Relaxed structures: K2Na2SnO4

In K2Na2SnO4, every Sn atom was replaced by Si or Ge. Each began in the structure of K2Na2SnO4, and the atoms and the lattice relaxed within its symmetry.

K2Na2SnO4 (C2/m), relaxed in r2SCAN (our DFT code):
{"group": "C2/m", "cell": {"a": 12.375, "b": 3.405, "c": 8.579, "beta": 127.7}, "sites": [["K", "4i", 0.182, 0, 0.7955], ["Na", "4i", 0.1431, 0.5, 0.3876], ["O", "4i", 0.061, 0.5, 0.9042], ["O", "4i", 0.1899, 0, 0.272], ["Sn", "2a", 0, 0, 0]]}

K2Na2SnO4 (C2/m), relaxed in rVV10 (VASP):
{"group": "C2/m", "cell": {"a": 12.402, "b": 3.466, "c": 8.642, "beta": 127.42}, "sites": [["K", "4i", 0.1797, 0, 0.792], ["Na", "4i", 0.1424, 0.5, 0.3878], ["O", "4i", 0.0631, 0.5, 0.9032], ["O", "4i", 0.192, 0, 0.2756], ["Sn", "2a", 0, 0, 0]]}

K2Na2SnO4 (C2/m), relaxed in r2SCAN-L (VASP):
{"group": "C2/m", "cell": {"a": 12.33, "b": 3.42, "c": 8.607, "beta": 127.78}, "sites": [["K", "4i", 0.1802, 0, 0.7938], ["Na", "4i", 0.1436, 0.5, 0.3862], ["O", "4i", 0.0618, 0.5, 0.9043], ["O", "4i", 0.192, 0, 0.2744], ["Sn", "2a", 0, 0, 0]]}

K2Na2SnO4 (C2/m), relaxed in r2SCAN+D3(BJ) (our DFT code):
{"group": "C2/m", "cell": {"a": 12.274, "b": 3.387, "c": 8.519, "beta": 127.64}, "sites": [["K", "4i", 0.1802, 0, 0.7935], ["Na", "4i", 0.1427, 0.5, 0.389], ["O", "4i", 0.0617, 0.5, 0.9039], ["O", "4i", 0.1906, 0, 0.2731], ["Sn", "2a", 0, 0, 0]]}

K2Na2SnO4 (C2/m), relaxed in WC (SIESTA):
{"group": "C2/m", "cell": {"a": 12.277, "b": 3.438, "c": 8.603, "beta": 127.11}, "sites": [["K", "4i", 0.1842, 0, 0.7972], ["Na", "4i", 0.1411, 0.5, 0.3854], ["O", "4i", 0.0637, 0.5, 0.9034], ["O", "4i", 0.1926, 0, 0.2746], ["Sn", "2a", 0, 0, 0]]}

K2Na2SiO4 (C2/m), unstable to distortion according to a learned potential, relaxed in r2SCAN (our DFT code):
{"group": "C2/m", "cell": {"a": 12.114, "b": 3.14, "c": 8.224, "beta": 128.83}, "sites": [["K", "4i", 0.1819, 0, 0.7948], ["Na", "4i", 0.1388, 0.5, 0.3957], ["O", "4i", 0.058, 0.5, 0.9139], ["O", "4i", 0.1676, 0, 0.2442], ["Si", "2a", 0, 0, 0]]}

K2Na2SiO4 (C2/m), unstable to distortion according to a learned potential, relaxed in r2SCAN-L (VASP):
{"group": "C2/m", "cell": {"a": 12.117, "b": 3.164, "c": 8.183, "beta": 128.65}, "sites": [["K", "4i", 0.1813, 0, 0.7939], ["Na", "4i", 0.1389, 0.5, 0.3958], ["O", "4i", 0.0584, 0.5, 0.9129], ["O", "4i", 0.1675, 0, 0.2448], ["Si", "2a", 0, 0, 0]]}

K2Na2SiO4 (C2/m), unstable to distortion according to a learned potential, relaxed in r2SCAN+D3(BJ) (our DFT code):
{"group": "C2/m", "cell": {"a": 12.017, "b": 3.117, "c": 8.155, "beta": 128.75}, "sites": [["K", "4i", 0.1801, 0, 0.7927], ["Na", "4i", 0.1386, 0.5, 0.3982], ["O", "4i", 0.0584, 0.5, 0.9136], ["O", "4i", 0.1684, 0, 0.2457], ["Si", "2a", 0, 0, 0]]}

K2Na2SiO4 (C2/m), unstable to distortion according to a learned potential, relaxed in WC (SIESTA):
{"group": "C2/m", "cell": {"a": 12.027, "b": 3.158, "c": 8.263, "beta": 128.38}, "sites": [["K", "4i", 0.1831, 0, 0.7958], ["Na", "4i", 0.1364, 0.5, 0.393], ["O", "4i", 0.06, 0.5, 0.9155], ["O", "4i", 0.1698, 0, 0.246], ["Si", "2a", 0, 0, 0]]}

K2Na2GeO4 (C2/m), unstable to distortion according to a learned potential, relaxed in r2SCAN (our DFT code):
{"group": "C2/m", "cell": {"a": 12.209, "b": 3.263, "c": 8.318, "beta": 128.22}, "sites": [["Ge", "2a", 0, 0, 0], ["K", "4i", 0.1817, 0, 0.7961], ["Na", "4i", 0.1401, 0.5, 0.391], ["O", "4i", 0.0596, 0.5, 0.9089], ["O", "4i", 0.1767, 0, 0.2555]]}

K2Na2GeO4 (C2/m), unstable to distortion according to a learned potential, relaxed in rVV10 (VASP):
{"group": "C2/m", "cell": {"a": 12.268, "b": 3.351, "c": 8.373, "beta": 127.77}, "sites": [["Ge", "2a", 0, 0, 0], ["K", "4i", 0.1796, 0, 0.7928], ["Na", "4i", 0.1396, 0.5, 0.3907], ["O", "4i", 0.0618, 0.5, 0.9071], ["O", "4i", 0.1794, 0, 0.2601]]}

K2Na2GeO4 (C2/m), unstable to distortion according to a learned potential, relaxed in r2SCAN-L (VASP):
{"group": "C2/m", "cell": {"a": 12.211, "b": 3.295, "c": 8.298, "beta": 128.05}, "sites": [["Ge", "2a", 0, 0, 0], ["K", "4i", 0.181, 0, 0.7955], ["Na", "4i", 0.1411, 0.5, 0.3911], ["O", "4i", 0.0598, 0.5, 0.9073], ["O", "4i", 0.178, 0, 0.2573]]}

K2Na2GeO4 (C2/m), unstable to distortion according to a learned potential, relaxed in r2SCAN+D3(BJ) (our DFT code):
{"group": "C2/m", "cell": {"a": 12.118, "b": 3.243, "c": 8.246, "beta": 128.12}, "sites": [["Ge", "2a", 0, 0, 0], ["K", "4i", 0.1802, 0, 0.7942], ["Na", "4i", 0.1398, 0.5, 0.3933], ["O", "4i", 0.0601, 0.5, 0.9085], ["O", "4i", 0.1773, 0, 0.2567]]}

K2Na2GeO4 (C2/m), unstable to distortion according to a learned potential, relaxed in WC (SIESTA):
{"group": "C2/m", "cell": {"a": 12.119, "b": 3.299, "c": 8.364, "beta": 127.64}, "sites": [["Ge", "2a", 0, 0, 0], ["K", "4i", 0.1833, 0, 0.7974], ["Na", "4i", 0.1379, 0.5, 0.3876], ["O", "4i", 0.0624, 0.5, 0.9093], ["O", "4i", 0.1799, 0, 0.2584]]}

K2Na2GeO4 (C2/m), held on the lattice of K2Na2SnO4, relaxed in r2SCAN (our DFT code):
{"group": "C2/m", "cell": {"a": 12.375, "b": 3.404, "c": 8.579, "beta": 127.7}, "sites": [["Ge", "2a", 0, 0, 0], ["K", "4i", 0.1864, 0, 0.8033], ["Na", "4i", 0.1385, 0.5, 0.3748], ["O", "4i", 0.0604, 0.5, 0.9121], ["O", "4i", 0.1719, 0, 0.2474]]}

K2Na2GeO4 (C2/m), held on the lattice of K2Na2SnO4, relaxed in PBEsol (our DFT code):
{"group": "C2/m", "cell": {"a": 12.31, "b": 3.411, "c": 8.576, "beta": 127.41}, "sites": [["Ge", "2a", 0, 0, 0], ["K", "4i", 0.1874, 0, 0.8037], ["Na", "4i", 0.137, 0.5, 0.3732], ["O", "4i", 0.0617, 0.5, 0.9129], ["O", "4i", 0.1728, 0, 0.2478]]}

K2Na2GeO4 (C2/m), held on the lattice of K2Na2SnO4, relaxed in r2SCAN-L (VASP):
{"group": "C2/m", "cell": {"a": 12.338, "b": 3.42, "c": 8.602, "beta": 127.76}, "sites": [["Ge", "2a", 0, 0, 0], ["K", "4i", 0.1852, 0, 0.8017], ["Na", "4i", 0.1387, 0.5, 0.3771], ["O", "4i", 0.0611, 0.5, 0.912], ["O", "4i", 0.1742, 0, 0.2515]]}

K2Na2GeO4 (C2/m), held on the lattice of K2Na2SnO4, relaxed in r2SCAN+D3(BJ) (our DFT code):
{"group": "C2/m", "cell": {"a": 12.274, "b": 3.387, "c": 8.519, "beta": 127.64}, "sites": [["Ge", "2a", 0, 0, 0], ["K", "4i", 0.1848, 0, 0.8016], ["Na", "4i", 0.1387, 0.5, 0.3781], ["O", "4i", 0.0607, 0.5, 0.9118], ["O", "4i", 0.1729, 0, 0.2493]]}

K2Na2GeO4 (C2/m), held on the lattice of K2Na2SnO4, relaxed in HSE06 (our DFT code):
{"group": "C2/m", "cell": {"a": 12.399, "b": 3.404, "c": 8.634, "beta": 128.01}, "sites": [["Ge", "2a", 0, 0, 0], ["K", "4i", 0.1873, 0, 0.803], ["Na", "4i", 0.1383, 0.5, 0.3713], ["O", "4i", 0.0601, 0.5, 0.9136], ["O", "4i", 0.1715, 0, 0.2462]]}

K2Na2GeO4 (C2/m), held on the lattice of K2Na2SnO4, relaxed in WC (SIESTA):
{"group": "C2/m", "cell": {"a": 12.277, "b": 3.438, "c": 8.603, "beta": 127.11}, "sites": [["Ge", "2a", 0, 0, 0], ["K", "4i", 0.188, 0, 0.8042], ["Na", "4i", 0.1366, 0.5, 0.3728], ["O", "4i", 0.0628, 0.5, 0.9122], ["O", "4i", 0.1757, 0, 0.2512]]}
